Relaxed structures from a DFT study of N on O's site in In2O3 (Ia-3); N relaxed off the site

They can include metastable forms, forms that only their symmetry keeps from distorting, and reference structures, such as a clean host or a free molecule. Many lattices were held, and may come from another functional.

A supercell with the defect (32 In, 1 N and 47 O atoms, charge +3, net moment 2 μB), relaxed in r2SCAN:
80
Lattice="0 0 -10.1756 0 10.1756 0 10.1756 0 0" pbc="T T T"
In 2.599 2.897 -10.173
In 0.002 5.149 -10.163
In 5.07 5.103 -10.161
In 10.17 10.107 -10.159
In 5.104 10.156 -10.16
In 7.599 7.301 -10.138
In 2.574 7.957 -10.138
O 3.651 1.332 -9.219
O 6.524 3.752 -9.222
O 1.427 6.439 -9.2
O 8.743 8.82 -9.198
O 9.212 1.436 -8.881
O 0.96 3.65 -8.879
O 6.424 0.971 -8.758
O 3.749 4.116 -8.757
O 6.058 6.509 -8.819
O 4.114 8.752 -8.819
O 8.836 6.04 -8.73
O 1.337 9.22 -8.728
In 5.085 2.542 -8.027
In 10.173 7.631 -7.999
In 2.241 5.125 -7.667
In 7.931 10.137 -7.667
In 7.287 5.088 -7.635
In 2.885 10.174 -7.634
In 10.171 2.544 -7.324
In 5.086 7.63 -7.289
O 4.156 1.414 -6.472
O 6.008 3.676 -6.478
O 3.762 6.071 -6.51
O 1.024 6.594 -6.458
O 9.152 8.673 -6.453
O 6.409 9.191 -6.509
O 1.352 1.004 -6.422
O 8.815 4.083 -6.418
O 8.729 1.292 -6.115
O 1.436 3.797 -6.111
O 6.539 6.415 -6.053
O 3.633 8.847 -6.053
In 7.479 2.768 -5.253
In 2.681 2.315 -5.241
In 0.034 5.212 -5.225
In 10.133 10.059 -5.213
In 5.125 5.122 -5.088
In 2.573 7.312 -5.081
In 7.598 7.951 -5.081
In 5.044 10.139 -5.087
O 6.43 1.312 -4.13
O 3.744 3.772 -4.129
O 8.768 6.324 -4.1
O 1.402 8.935 -4.097
N 0.408 2.09 -3.991
O 9.714 3.031 -4.006
O 3.555 1.04 -3.707
O 6.619 4.043 -3.711
O 1.338 6.079 -3.691
O 4.125 6.519 -3.741
O 6.045 8.741 -3.741
O 8.831 9.177 -3.686
In 5.087 2.542 -2.879
In 10.174 7.629 -2.868
In 2.894 5.106 -2.552
In 7.276 10.152 -2.551
In 7.883 5.196 -2.495
In 2.29 10.062 -2.492
In 5.086 7.629 -2.189
In 0.006 2.534 -1.753
O 8.837 0.941 -1.411
O 6.056 1.409 -1.365
O 4.118 3.674 -1.365
O 1.338 4.137 -1.412
O 6.378 6.081 -1.403
O 3.795 9.177 -1.402
O 9.173 6.542 -1.328
O 0.999 8.715 -1.326
O 8.679 3.791 -1.059
O 1.505 1.282 -1.039
O 3.64 6.422 -0.971
O 6.533 8.836 -0.97
In 7.577 2.189 0

A supercell with the defect (64 In, 1 N and 95 O atoms, charge +3, net moment 2 μB), relaxed in r2SCAN:
160
Lattice="-10.1756 -10.1756 0 -10.1756 0 -10.1756 0 -10.1756 -10.1756" pbc="T T T"
O -11.588 -11.514 -19.391
O -14.295 -13.844 -19.001
O -16.601 -16.253 -18.936
In -12.406 -10.203 -17.858
In -13.058 -15.269 -17.801
In -15.262 -12.721 -17.464
In -10.178 -7.63 -17.5
O -16.597 -14.295 -16.693
O -13.926 -11.147 -16.693
O -16.2 -18.943 -16.642
O -14.296 -16.695 -16.614
O -11.19 -11.652 -16.64
O -8.818 -9.177 -16.594
O -18.925 -16.569 -16.284
O -11.608 -8.866 -16.286
O -13.831 -13.925 -16.241
In -17.681 -18.048 -15.413
In -10.22 -10.278 -15.384
In -12.726 -17.471 -15.267
In -10.178 -15.251 -15.266
In -15.238 -15.246 -15.265
In -17.777 -13.051 -15.26
In -12.747 -12.39 -15.261
O -13.903 -19.012 -14.295
O -16.676 -16.583 -14.303
O -11.599 -13.901 -14.283
O -8.767 -11.398 -14.281
O -13.849 -8.858 -14.303
O -10.637 -7.14 -14.161
N -9.765 -8.079 -14.145
O -11.146 -16.681 -13.935
O -19.027 -14.336 -13.861
O -16.238 -13.832 -13.919
O -14.288 -11.61 -13.918
O -11.502 -11.108 -13.856
O -6.617 -9.142 -13.878
O -13.919 -16.241 -13.839
O -8.819 -14.231 -13.839
In -15.273 -17.794 -13.059
In -10.196 -12.714 -13.05
In -12.379 -15.265 -12.723
In -17.458 -15.247 -12.724
In -7.888 -10.291 -12.666
In -13.07 -10.195 -12.722
In -2.891 -10.18 -12.724
In -12.462 -4.976 -12.668
In -10.175 -17.808 -12.398
In -15.264 -12.72 -12.371
In -5.087 -12.72 -12.369
In -10.167 -7.641 -11.903
O -11.528 -19.378 -11.625
O -8.822 -16.238 -11.625
O -13.925 -14.294 -11.605
O -6.384 -11.175 -11.574
O -16.601 -11.146 -11.605
O -11.504 -9.236 -11.564
O -8.844 -6.034 -11.566
O -11.154 -13.829 -11.508
O -19.373 -11.612 -11.508
O -9.182 -11.625 -11.511
O -14.271 -8.764 -11.53
O -4.14 -8.751 -11.53
O -6.078 -6.501 -11.53
O -11.168 -3.642 -11.512
O -11.597 -16.606 -11.162
O -8.662 -8.889 -11.203
O -11.677 -6.387 -11.223
O -16.702 -13.921 -11.148
O -6.521 -13.928 -11.145
O -13.826 -11.52 -11.146
O -3.651 -11.513 -11.145
In -7.627 -17.476 -10.2
In -10.174 -15.275 -10.194
In -5.106 -15.263 -10.16
In -15.26 -15.248 -10.178
In -12.728 -13.078 -10.174
In -17.799 -12.362 -10.174
In -15.267 -10.191 -10.177
In -5.066 -10.179 -10.159
In -12.77 -7.999 -10.15
In -2.547 -7.964 -10.2
In -7.606 -12.407 -10.139
In -10.18 -10.255 -10.14
In -7.577 -7.264 -10.148
In -10.169 -5.014 -10.145
In -12.742 -2.859 -10.14
O -8.762 -13.928 -9.218
O -11.62 -11.537 -9.185
O -16.686 -8.835 -9.209
O -6.525 -8.84 -9.215
O -13.821 -6.425 -9.217
O -3.664 -6.429 -9.21
O -8.732 -3.728 -9.186
O -11.131 -8.743 -8.868
O -9.219 -6.522 -8.868
O -9.196 -16.693 -8.844
O -14.289 -13.833 -8.826
O -16.239 -11.605 -8.825
O -6.054 -11.597 -8.825
O -3.748 -9.188 -8.76
O -0.978 -8.746 -8.845
O -11.508 -14.322 -8.728
O -8.825 -11.161 -8.747
O -13.922 -9.221 -8.745
O -6.428 -6.041 -8.744
O -11.524 -4.106 -8.749
O -8.843 -0.942 -8.727
In -10.188 -12.721 -7.988
In -15.244 -7.63 -7.998
In -5.107 -7.635 -8
In -10.163 -2.543 -7.985
In -7.942 -15.238 -7.683
In -17.46 -10.181 -7.642
In -12.385 -10.184 -7.614
In -7.291 -10.172 -7.625
In -7.966 -5.079 -7.615
In -2.892 -5.081 -7.643
In -10.174 -7.632 -7.288
In -5.088 -2.543 -7.288
O -9.154 -13.78 -6.471
O -13.931 -11.159 -6.507
O -8.837 -9.201 -6.521
O -4.16 -6.491 -6.471
O -11.512 -6.064 -6.521
O -6.421 -4.101 -6.507
O -11.153 -11.626 -6.42
O -6.052 -8.746 -6.437
O -1.364 -6.085 -6.416
O -9.199 -3.639 -6.42
O -6.517 -11.517 -6.065
O -11.612 -8.846 -6.061
O -8.737 -6.419 -6.061
O -3.642 -3.754 -6.046
O -6.535 -1.331 -6.045
In -10.136 -15.149 -5.222
In -2.684 -7.393 -5.249
In -12.724 -12.387 -5.085
In -10.171 -10.19 -5.091
In -5.111 -10.196 -5.088
In -7.623 -7.969 -5.091
In -5.074 -5.069 -5.087
In -7.629 -2.875 -5.085
In -5.103 -0.016 -5.087
O -8.75 -11.54 -4.107
O -6.447 -6.428 -4.119
O -1.409 -3.867 -4.108
O -9.204 -8.76 -3.759
O -11.531 -11.21 -3.663
O -6.431 -9.199 -3.663
O -3.557 -6.124 -3.707
O -6.044 -3.662 -3.741
O -4.132 -1.424 -3.741
In -10.153 -12.728 -2.875
In -5.076 -7.646 -2.884
In -7.971 -10.175 -2.547
In -7.284 -5.084 -2.548
O -6.034 -6.514 -1.355
O -3.789 -4.091 -1.4
O -8.753 -8.834 -0.986
In -10.176 -10.165 -0.018

A supercell with the defect (32 In, 1 N and 47 O atoms, charge +3, net moment 2 μB), relaxed in HSE06:
80
Lattice="0 0 -10.1514 0 10.1514 0 10.1514 0 0" pbc="T T T"
In 7.56 2.181 -10.15
In 2.598 2.893 -10.147
In 0.007 5.14 -10.136
In 5.061 5.092 -10.138
In 7.584 7.285 -10.115
In 2.571 7.938 -10.114
In 5.094 10.132 -10.137
In 10.148 10.081 -10.131
O 3.647 1.332 -9.196
O 6.51 3.742 -9.199
O 1.428 6.425 -9.174
O 8.725 8.799 -9.172
O 9.192 1.433 -8.857
O 0.962 3.641 -8.856
O 6.049 6.494 -8.799
O 4.104 8.732 -8.798
O 6.412 0.969 -8.739
O 3.743 4.107 -8.739
O 8.818 6.028 -8.71
O 1.337 9.196 -8.707
In 5.076 2.536 -8.012
In 0.001 7.614 -7.981
In 2.239 5.112 -7.649
In 7.272 5.077 -7.618
In 2.881 10.15 -7.616
In 7.915 10.114 -7.648
In -0.001 2.539 -7.303
In 5.077 7.613 -7.273
O 4.149 1.409 -6.461
O 5.997 3.67 -6.467
O 3.756 6.061 -6.495
O 6.397 9.165 -6.494
O 1.351 1.004 -6.402
O 8.798 4.072 -6.4
O 1.028 6.581 -6.444
O 9.131 8.651 -6.439
O 8.71 1.291 -6.099
O 1.437 3.788 -6.096
O 6.525 6.4 -6.039
O 3.628 8.827 -6.038
In 2.685 2.31 -5.235
In 7.455 2.762 -5.246
In 0.039 5.209 -5.219
In 10.111 10.028 -5.206
In 5.115 5.112 -5.078
In 2.572 7.296 -5.068
In 7.581 7.932 -5.069
In 5.037 10.115 -5.077
O 6.413 1.311 -4.12
O 3.741 3.763 -4.12
O 8.753 6.305 -4.086
O 1.4 8.92 -4.083
N 0.399 2.093 -3.964
O 9.699 3.024 -3.986
O 3.545 1.04 -3.699
O 6.61 4.033 -3.704
O 1.339 6.07 -3.684
O 4.117 6.503 -3.732
O 6.035 8.723 -3.732
O 8.812 9.151 -3.68
In 5.077 2.537 -2.874
In 0.002 7.611 -2.86
In 2.891 5.095 -2.546
In 7.865 5.185 -2.486
In 2.289 10.038 -2.483
In 7.261 10.128 -2.545
In 5.077 7.612 -2.184
In 0.009 2.527 -1.729
O 8.818 0.94 -1.4
O 6.046 1.405 -1.365
O 4.11 3.667 -1.364
O 1.339 4.126 -1.402
O 6.367 6.07 -1.399
O 3.788 9.152 -1.397
O 9.153 6.525 -1.324
O 1.001 8.696 -1.322
O 8.664 3.782 -1.057
O 1.503 1.279 -1.035
O 3.636 6.408 -0.971
O 6.518 8.815 -0.969

A supercell with the defect (32 In, 1 N and 47 O atoms, charge +3, net moment 2 μB), relaxed in PBEsol:
80
Lattice="0 0 -10.1698 0 10.1698 0 10.1698 0 0" pbc="T T T"
In 2.601 2.897 -10.164
In 0.006 5.138 -10.161
In 5.071 5.099 -10.156
In 5.106 10.151 -10.15
In 7.601 7.294 -10.134
In 2.576 7.952 -10.128
In 0 10.103 -10.148
O 3.655 1.332 -9.207
O 6.525 3.75 -9.218
O 1.426 6.434 -9.194
O 8.742 8.814 -9.188
O 9.209 1.433 -8.872
O 0.966 3.65 -8.873
O 6.425 0.974 -8.752
O 3.752 4.114 -8.752
O 6.058 6.506 -8.815
O 4.113 8.752 -8.809
O 8.834 6.038 -8.732
O 1.342 9.211 -8.721
In 5.084 2.54 -8.022
In 0 7.629 -7.994
In 2.242 5.122 -7.663
In 7.933 10.133 -7.66
In 2.885 0.002 -7.625
In 7.283 5.088 -7.635
In 10.166 2.548 -7.317
In 5.086 7.629 -7.282
O 4.146 1.419 -6.461
O 6.005 3.681 -6.477
O 3.761 6.071 -6.502
O 1.03 6.593 -6.457
O 6.408 9.189 -6.501
O 1.347 1.008 -6.415
O 8.809 4.086 -6.42
O 9.152 8.679 -6.444
O 8.724 1.299 -6.114
O 1.434 3.798 -6.111
O 6.535 6.415 -6.052
O 3.635 8.844 -6.05
In 7.471 2.771 -5.255
In 2.664 2.311 -5.222
In 0.036 5.217 -5.228
In 10.125 10.069 -5.193
In 5.123 5.121 -5.085
In 2.574 7.31 -5.076
In 7.596 7.952 -5.079
In 5.041 10.138 -5.082
O 6.428 1.314 -4.124
O 9.715 3.029 -4.072
O 3.743 3.769 -4.123
O 8.766 6.325 -4.099
O 1.402 8.93 -4.09
N 0.409 2.092 -3.967
O 3.557 1.039 -3.699
O 6.614 4.042 -3.713
O 1.34 6.077 -3.691
O 4.124 6.515 -3.738
O 6.043 8.74 -3.738
O 8.826 9.171 -3.68
In 5.087 2.541 -2.878
In 0.003 7.624 -2.868
In 2.898 5.103 -2.551
In 7.885 5.19 -2.496
In 2.293 10.051 -2.485
In 7.271 10.146 -2.546
In 5.088 7.624 -2.185
In 0.025 2.515 -1.767
O 8.835 0.935 -1.404
O 6.058 1.406 -1.363
O 4.119 3.674 -1.363
O 1.345 4.128 -1.411
O 6.383 6.077 -1.4
O 3.797 9.167 -1.392
O 9.172 6.532 -1.329
O 1.001 8.708 -1.322
O 8.69 3.779 -1.073
O 1.517 1.27 -1.02
O 3.645 6.418 -0.971
O 6.53 8.829 -0.968
In 7.582 2.187 -0.002
